Relaxed structures: Rb2KMnF6

In Rb2KMnF6, one F atom in 18 (4-fold site) was replaced by O or S. All runs used one cell of 30 atoms, in which the atoms and the lattice relaxed.

Rb2KMnF6 (I4/m), spin-polarized, relaxed in HSE06:
{"group": "I4/m", "cell": {"a": 6.145, "c": 9.382}, "sites": [["F", "4e", 0, 0, 0.2742], ["F", "8h", 0.1552, 0.2602, 0.5], ["K", "2a", 0, 0, 0], ["Mn", "2b", 0, 0, 0.5], ["Rb", "4d", 0, 0.5, 0.25]]}

Rb2KMnF6 (I4/m), spin-polarized, relaxed in r2SCAN+rVV10:
{"group": "I4/m", "cell": {"a": 6.036, "c": 9.254}, "sites": [["F", "4e", 0, 0, 0.2728], ["F", "8h", 0.1567, 0.2652, 0.5], ["K", "2a", 0, 0, 0], ["Mn", "2b", 0, 0, 0.5], ["Rb", "4d", 0, 0.5, 0.25]]}

O substituting for F (4-fold site) in Rb2KMnF6 (I4/m), 1 in 18, spin-polarized, relaxed in HSE06:
30
Lattice="0.0103 6.1793 0 6.1867 0.0103 0 3.0985 3.0948 -13.7656" pbc="T T T"
F 6.22 6.207 -11.897
Rb 6.21 3.101 -11.626
Rb 3.104 6.192 -11.629
F 3.062 3.058 -11.275
F 7.685 2.119 -9.18
Mn 3.09 3.089 -9.201
F 4.682 4.069 -9.228
F 2.112 4.68 -9.216
K 6.189 6.186 -9.221
F 4.08 7.678 -9.2
F 3.106 3.105 -7.087
Rb 6.171 3.098 -6.88
Rb 3.083 6.183 -6.885
F 6.204 6.2 -6.679
F 7.168 4.593 -4.566
F 4.596 5.203 -4.586
Mn 6.188 6.183 -4.564
F 5.2 1.595 -4.55
K 3.091 3.091 -4.545
F 1.594 7.154 -4.537
F 6.161 6.153 -2.491
Rb 6.192 3.108 -2.137
Rb 3.122 6.186 -2.139
F 3.121 3.112 -1.868
K 0.037 0.029 0
F 4.394 1.779 0
O 1.82 1.87 0
Mn 3.035 3.029 0
F 1.856 4.448 0
F 4.466 4.389 0

O substituting for F (4-fold site) in Rb2KMnF6 (I4/m), 1 in 18, spin-polarized, relaxed in PBEsol:
30
Lattice="0.0098 6.1006 0 6.111 0.0098 0 3.0604 3.0552 -13.6601" pbc="T T T"
F 6.148 6.127 -11.787
Rb 6.136 3.064 -11.547
Rb 3.069 6.108 -11.55
F 3.015 3.016 -11.206
F 4.659 3.998 -9.166
K 6.112 6.108 -9.157
F 7.553 2.112 -9.108
Mn 3.05 3.05 -9.132
F 2.105 4.657 -9.149
F 4.008 7.544 -9.133
F 3.07 3.067 -7.01
Rb 6.09 3.062 -6.827
Rb 3.04 6.107 -6.833
F 6.13 6.122 -6.65
F 4.502 5.157 -4.552
F 5.156 1.612 -4.511
K 3.052 3.053 -4.504
F 7.058 4.499 -4.527
Mn 6.111 6.105 -4.529
F 1.608 7.044 -4.494
F 6.076 6.072 -2.455
Rb 6.119 3.063 -2.11
Rb 3.085 6.11 -2.113
F 3.087 3.072 -1.873
K 0.037 0.024 0
F 4.346 1.724 0
O 1.768 1.841 0
Mn 3.006 2.995 0
F 4.44 4.326 0
F 1.839 4.424 0

O substituting for F (4-fold site) in Rb2KMnF6 (I4/m), 1 in 18, spin-polarized, relaxed in r2SCAN:
30
Lattice="0.0093 6.1237 0 6.132 0.0093 0 3.0706 3.0665 -13.6426" pbc="T T T"
F 6.17 6.153 -11.771
Rb 6.153 3.072 -11.516
Rb 3.077 6.131 -11.517
F 3.034 3.03 -11.179
K 6.132 6.129 -9.15
F 7.604 2.079 -9.096
Mn 3.061 3.061 -9.114
F 4.649 4.052 -9.144
F 2.073 4.648 -9.132
F 4.059 7.599 -9.115
F 3.073 3.077 -7.01
Rb 6.115 3.072 -6.819
Rb 3.054 6.129 -6.823
F 6.144 6.144 -6.632
F 5.134 1.59 -4.51
K 3.062 3.063 -4.492
F 7.121 4.542 -4.527
F 4.543 5.137 -4.546
Mn 6.131 6.127 -4.529
F 1.588 7.109 -4.499
F 6.105 6.097 -2.464
Rb 6.138 3.074 -2.126
Rb 3.092 6.129 -2.127
F 3.1 3.086 -1.872
K 0.035 0.024 0
O 1.792 1.836 0
F 4.374 1.754 0
Mn 3.014 3.004 0
F 1.832 4.422 0
F 4.435 4.357 0

O substituting for F (4-fold site) in Rb2KMnF6 (I4/m), 1 in 18, spin-polarized, relaxed in r2SCAN+rVV10:
30
Lattice="0.0086 6.0756 0 6.0838 0.0086 0 3.0462 3.0421 -13.5487" pbc="T T T"
F 6.122 6.105 -11.68
Rb 6.103 3.047 -11.435
Rb 3.054 6.082 -11.436
F 3.012 3.004 -11.106
Mn 3.036 3.036 -9.05
F 4.629 4.016 -9.082
F 2.061 4.627 -9.072
K 6.084 6.08 -9.093
F 4.023 7.523 -9.052
F 7.528 2.066 -9.036
F 3.047 3.053 -6.955
Rb 6.067 3.047 -6.772
Rb 3.029 6.08 -6.776
F 6.093 6.095 -6.593
F 5.099 1.593 -4.476
K 3.037 3.038 -4.455
F 7.06 4.489 -4.496
F 4.49 5.1 -4.513
Mn 6.083 6.078 -4.498
F 1.591 7.049 -4.467
F 6.059 6.046 -2.443
Rb 6.092 3.048 -2.113
Rb 3.065 6.081 -2.114
F 3.076 3.063 -1.869
K 0.034 0.023 0
F 4.353 1.74 0
O 1.775 1.81 0
Mn 2.991 2.981 0
F 4.399 4.334 0
F 1.805 4.39 0

S substituting for F (4-fold site) in Rb2KMnF6 (I4/m), 1 in 18, spin-polarized, relaxed in HSE06:
30
Lattice="0.2626 6.3197 0 6.6308 0.2639 0 3.4467 3.2918 -13.2252" pbc="T T T"
F 7.251 6.752 -11.383
Rb 6.923 3.479 -10.976
Rb 3.401 6.418 -10.758
F 3.252 3.174 -10.625
F 5.012 4.586 -8.869
Mn 3.347 3.251 -8.771
F 8.796 4.961 -8.773
K 6.767 6.561 -8.847
F 4.755 8.105 -8.752
F 8.574 8.494 -8.666
F 3.423 3.317 -6.922
Rb 6.567 3.405 -6.624
Rb 3.383 6.433 -6.601
F 6.87 6.609 -6.304
F 5.127 5.202 -4.56
F 5.349 1.67 -4.452
F 7.939 5.077 -4.473
Mn 6.794 6.543 -4.454
F 1.565 1.294 -4.356
K 3.32 3.269 -4.379
F 6.699 6.466 -2.6
Rb 6.585 3.391 -2.467
Rb 3.739 6.507 -2.249
F 3.804 3.46 -1.842
F 4.817 1.923 0
S 1.889 2.198 0
Mn 3.726 3.406 0
F 5.345 4.526 0
F 2.79 4.986 0
K 0.4 6.086 0

S substituting for F (4-fold site) in Rb2KMnF6 (I4/m), 1 in 18, spin-polarized, relaxed in PBEsol:
30
Lattice="0.2658 6.2045 0 6.5846 0.2645 0 3.4252 3.2345 -13.0889" pbc="T T T"
F 7.225 6.64 -11.24
Rb 6.908 3.435 -10.867
Rb 3.372 6.288 -10.645
F 3.213 3.118 -10.533
F 5.008 4.501 -8.801
K 6.715 6.449 -8.762
Mn 3.319 3.192 -8.68
F 8.74 4.911 -8.671
F 4.699 7.916 -8.662
F 8.482 8.343 -8.564
F 3.415 3.263 -6.834
Rb 6.493 3.36 -6.557
Rb 3.334 6.33 -6.532
F 6.84 6.498 -6.255
F 5.057 5.108 -4.524
F 5.315 1.676 -4.417
F 7.859 4.946 -4.427
Mn 6.744 6.427 -4.408
F 1.583 1.267 -4.288
K 3.29 3.215 -4.327
F 6.639 6.353 -2.556
Rb 6.531 3.318 -2.444
Rb 3.748 6.405 -2.222
F 3.799 3.405 -1.849
F 4.8 1.847 0
S 1.892 2.192 0
Mn 3.702 3.34 0
F 5.327 4.419 0
F 2.809 4.957 0
K 0.423 5.965 0

S substituting for F (4-fold site) in Rb2KMnF6 (I4/m), 1 in 18, spin-polarized, relaxed in r2SCAN:
30
Lattice="0.2505 6.2334 0 6.5841 0.2495 0 3.4173 3.2414 -13.1154" pbc="T T T"
F 7.201 6.652 -11.268
Rb 6.884 3.426 -10.871
Rb 3.354 6.322 -10.639
F 3.231 3.144 -10.549
F 4.934 4.569 -8.764
K 6.703 6.458 -8.785
Mn 3.313 3.203 -8.69
F 8.67 4.864 -8.682
F 4.748 8.004 -8.674
F 8.519 8.314 -8.604
F 3.373 3.255 -6.838
Rb 6.541 3.343 -6.565
Rb 3.374 6.335 -6.551
F 6.79 6.496 -6.278
F 5.101 5.072 -4.511
F 1.517 1.328 -4.351
F 5.253 1.622 -4.433
F 1.331 4.762 -4.442
Mn 6.73 6.445 -4.426
K 3.285 3.216 -4.33
F 6.648 6.386 -2.567
Rb 6.521 3.33 -2.476
Rb 3.718 6.418 -2.245
F 3.784 3.411 -1.847
F 4.786 1.852 0
S 1.861 2.189 0
Mn 3.688 3.345 0
F 5.306 4.428 0
F 2.795 4.961 0
K 0.4 5.982 0

S substituting for F (4-fold site) in Rb2KMnF6 (I4/m), 1 in 18, spin-polarized, relaxed in r2SCAN+rVV10:
30
Lattice="0.2454 6.1771 0 6.5344 0.2439 0 3.3899 3.2105 -13.0265" pbc="T T T"
F 7.14 6.582 -11.182
Rb 6.818 3.397 -10.785
Rb 3.325 6.265 -10.559
F 3.202 3.127 -10.486
F 4.897 4.539 -8.699
K 6.65 6.397 -8.73
Mn 3.287 3.176 -8.628
F 8.591 4.821 -8.607
F 4.723 7.931 -8.621
F 8.452 8.226 -8.544
F 3.351 3.218 -6.779
Rb 6.503 3.312 -6.522
Rb 3.358 6.279 -6.505
F 6.741 6.428 -6.248
F 5.062 5.015 -4.483
F 5.201 1.61 -4.419
F 1.334 4.721 -4.405
Mn 6.677 6.386 -4.398
F 1.507 1.328 -4.327
K 3.26 3.186 -4.297
Rb 6.47 3.299 -2.468
F 6.592 6.338 -2.541
Rb 3.674 6.364 -2.241
F 3.75 3.371 -1.844
F 4.738 1.803 0
S 1.821 2.171 0
Mn 3.655 3.305 0
F 5.277 4.366 0
F 2.781 4.929 0
K 0.396 5.916 0
